Relaxed structures: Si5GeN8

In Si5GeN8, one Si atom in 10 (site 2 of 5) was replaced by B, Ga or Ce. All runs used one cell of 28 atoms, in which the atoms and the lattice relaxed.

Si5GeN8 (Cc), relaxed in r2SCAN (VASP):
{"group": "Cc", "cell": {"a": 7.805, "b": 13.563, "c": 5.675, "beta": 90.6}, "sites": [["Ge", "4a", 0.2044, 0.2855, 0.6948], ["N", "4a", 0.1571, 0.1537, 0.7361], ["N", "4a", 0.1589, 0.1575, 0.2369], ["N", "4a", 0.1838, 0.4954, 0.7355], ["N", "4a", 0.2824, 0.3302, 0.9829], ["N", "4a", 0.3589, 0.3049, 0.4605], ["N", "4a", 0.3676, 0.0233, 0.4673], ["N", "4a", 0.4908, 0.1645, 0.1325], ["N", "4a", 0.4997, 0.4999, 0.4896], ["Si", "4a", 0.0432, 0.1251, 0.9866], ["Si", "4a", 0.1696, 0.0826, 0.4869], ["Si", "4a", 0.2897, 0.4579, 0.9935], ["Si", "4a", 0.324, 0.2429, 0.1972], ["Si", "4a", 0.4699, 0.0404, 0.1958]]}

B substituting for Si (site 2 of 5) in Si5GeN8 (Cc), 1 in 10, spin-polarized, relaxed in r2SCAN (VASP):
28
Lattice="0.0129 -0.0484 -5.6319 3.8799 -6.7187 -0.0665 -7.762 -0.0012 0.0178" pbc="T T T"
N -3.908 -2.092 -4.8
Ge -2.508 -3.299 -4.563
Si -5.46 -2.896 -4.541
B -3.691 -0.525 -4.495
N -5.035 -4.574 -4.347
N -1.109 -2.163 -4.318
N -5.211 -0.056 -4.296
N -2.879 -0.427 -3.13
N -6.043 -2.343 -3.005
N -3.874 -6.743 -2.948
Si -4.206 -5.047 -2.884
N -2.757 -4.117 -2.942
Si -1.314 -1.152 -2.947
Si -6.098 -0.599 -2.91
N -0.012 -4.451 -2.101
Ge 0.248 -6.255 -1.759
Si 1.351 -3.469 -1.753
Si -1.566 -3.826 -1.739
N 2.579 -4.685 -1.529
N -1.219 -2.13 -1.515
N -5.376 -0.042 -1.473
N -2.186 -4.444 -0.255
N 1.184 -2.618 -0.235
N -3.875 -6.713 -0.094
N 0.996 -6.469 -0.072
Si -2.222 -6.171 -0.097
Si 2.516 -5.632 -0.054
Si -0.29 -1.692 -0.11

B substituting for Si (site 2 of 5) in Si5GeN8 (Cc), 1 in 10, spin-polarized, relaxed in PBEsol (VASP):
28
Lattice="0.0105 -0.0547 -5.6231 3.8975 -6.7369 -0.0721 -7.7983 -0.0017 0.0144" pbc="T T T"
Si 2.528 -5.701 -5.67
N -3.926 -2.096 -4.837
Ge -2.555 -3.289 -4.569
Si -5.456 -2.881 -4.554
B -3.707 -0.571 -4.492
N -5.049 -4.58 -4.348
N -1.129 -2.175 -4.308
N -5.228 -0.084 -4.295
N -2.896 -0.428 -3.126
N -6.077 -2.355 -3.009
N -3.892 -6.765 -2.947
Si -4.223 -5.053 -2.882
N -2.769 -4.131 -2.945
Si -1.336 -1.155 -2.938
Si -6.125 -0.617 -2.904
N -0.013 -4.471 -2.106
Ge 0.257 -6.274 -1.768
Si 1.349 -3.479 -1.756
Si -1.572 -3.846 -1.743
N 2.578 -4.707 -1.529
N -1.219 -2.142 -1.51
N -5.4 -0.024 -1.477
N -2.198 -4.453 -0.249
N 1.187 -2.627 -0.236
N -3.892 -6.733 -0.091
N 0.998 -6.495 -0.072
Si -2.228 -6.177 -0.099
Si -0.286 -1.71 -0.104

Ga substituting for Si (site 2 of 5) in Si5GeN8 (Cc), 1 in 10, spin-polarized, relaxed in r2SCAN (VASP):
28
Lattice="0.019 0.0132 -5.6988 3.941 -6.7973 0.0026 -7.9228 -0.0237 0.0261" pbc="T T T"
N -4.044 -2.339 -4.943
Ge -2.562 -3.346 -4.562
Ga -3.728 -0.505 -4.591
Si -5.599 -2.973 -4.54
N -5.164 -4.661 -4.316
N -1.209 -2.095 -4.342
N -5.548 -0.013 -4.328
N -6.193 -2.365 -2.998
N -2.825 -0.379 -2.962
Si -4.289 -5.086 -2.866
N -2.795 -4.182 -2.93
Si -1.321 -1.142 -2.883
Si -6.274 -0.609 -2.907
N -0.002 0.004 -2.877
N -0.009 -4.452 -2.111
Ge 0.226 -6.237 -1.725
Si -1.589 -3.872 -1.719
Si 1.378 -3.473 -1.726
N -5.232 -4.644 -1.483
N -1.209 -2.176 -1.486
N -5.47 -0.028 -1.492
N 1.118 -6.375 -0.17
N -2.194 -4.528 -0.22
N 1.163 -2.669 -0.165
N 3.933 -6.793 -0.084
Si -2.334 -6.253 -0.058
Si 2.621 -5.631 -0.07
Si -0.319 -1.724 -0.055

Ga substituting for Si (site 2 of 5) in Si5GeN8 (Cc), 1 in 10, spin-polarized, relaxed in PBEsol (VASP):
28
Lattice="0.0196 0.0143 -5.7067 3.9557 -6.8099 0.0035 -7.9444 -0.0192 0.027" pbc="T T T"
N -4.049 -2.341 -4.972
Ge -2.584 -3.346 -4.574
Ga -3.737 -0.525 -4.595
Si -5.6 -2.956 -4.549
N -5.172 -4.657 -4.319
N -1.222 -2.1 -4.343
N -5.555 -0.018 -4.336
N -6.214 -2.363 -3
N -2.831 -0.368 -2.97
Si -4.295 -5.086 -2.863
N -2.796 -4.188 -2.938
Si -1.325 -1.143 -2.882
Si -6.289 -0.609 -2.908
N 0 0.007 -2.877
N -0.007 -4.461 -2.113
Ge 0.235 -6.244 -1.727
Si -1.593 -3.883 -1.72
Si 1.378 -3.472 -1.729
N 2.689 -4.629 -1.51
N -1.204 -2.181 -1.486
N -5.478 -0.013 -1.499
N 1.119 -6.393 -0.162
N -2.195 -4.534 -0.216
N 1.165 -2.676 -0.163
N 3.947 -6.806 -0.079
Si -2.333 -6.26 -0.059
Si 2.631 -5.639 -0.068
Si -0.316 -1.732 -0.047

Ce substituting for Si (site 2 of 5) in Si5GeN8 (Cc), 1 in 10, relaxed in r2SCAN (VASP):
28
Lattice="0.0633 0.0915 -5.7223 3.8595 -6.9374 0.0645 -7.8969 -0.1045 0.0879" pbc="T T T"
Ce -3.526 -0.772 -5.086
N -4.059 -2.759 -4.876
Ge -2.48 -3.547 -4.417
Si -5.634 -3.157 -4.383
N -1.279 -2.059 -4.304
N -5.541 -0.059 -4.276
N 2.655 -4.753 -4.233
N -2.797 -0.32 -2.981
N -6.183 -2.442 -2.873
N -2.775 -4.361 -2.804
Si -1.323 -1.097 -2.8
Si -6.23 -0.666 -2.846
N 0.015 0.024 -2.841
Si -4.297 -5.274 -2.749
N -0.054 -4.39 -2.138
Ge 0.148 -6.183 -1.855
Si 1.384 -3.483 -1.664
Si -1.624 -3.923 -1.591
N -5.169 -4.707 -1.37
N -1.335 -2.171 -1.37
N -5.368 -0.067 -1.429
N 1.026 -6.13 -0.255
N -2.128 -4.722 -0.103
N 1.104 -2.726 -0.081
N 3.828 -6.92 -0.016
Si 2.614 -5.651 -0.048
Si -0.343 -1.729 0.021
Si -2.393 -6.456 0.071

Ce substituting for Si (site 2 of 5) in Si5GeN8 (Cc), 1 in 10, relaxed in PBEsol (VASP):
28
Lattice="0.0668 0.0923 -5.7297 3.8592 -6.945 0.0632 -7.9056 -0.1098 0.0927" pbc="T T T"
Ce -3.523 -0.776 -5.094
N -4.062 -2.766 -4.895
Ge -2.487 -3.553 -4.422
Si -5.639 -3.16 -4.385
N -1.29 -2.062 -4.308
N -5.527 -0.072 -4.276
N 2.65 -4.757 -4.233
N -2.803 -0.316 -3
N -6.194 -2.45 -2.871
N -2.779 -4.373 -2.81
Si -1.326 -1.098 -2.801
Si -6.231 -0.674 -2.842
N 0.019 0.023 -2.841
Si -4.303 -5.285 -2.747
N -0.058 -4.395 -2.151
Ge 0.147 -6.19 -1.86
Si 1.38 -3.488 -1.665
Si -1.629 -3.931 -1.591
N -5.172 -4.712 -1.363
N -1.347 -2.173 -1.367
N -5.362 -0.073 -1.424
N 1.017 -6.133 -0.254
N -2.131 -4.732 -0.098
N 1.1 -2.728 -0.081
N 3.832 -6.929 -0.014
Si 2.614 -5.656 -0.047
Si -0.348 -1.73 0.026
Si -2.394 -6.469 0.076
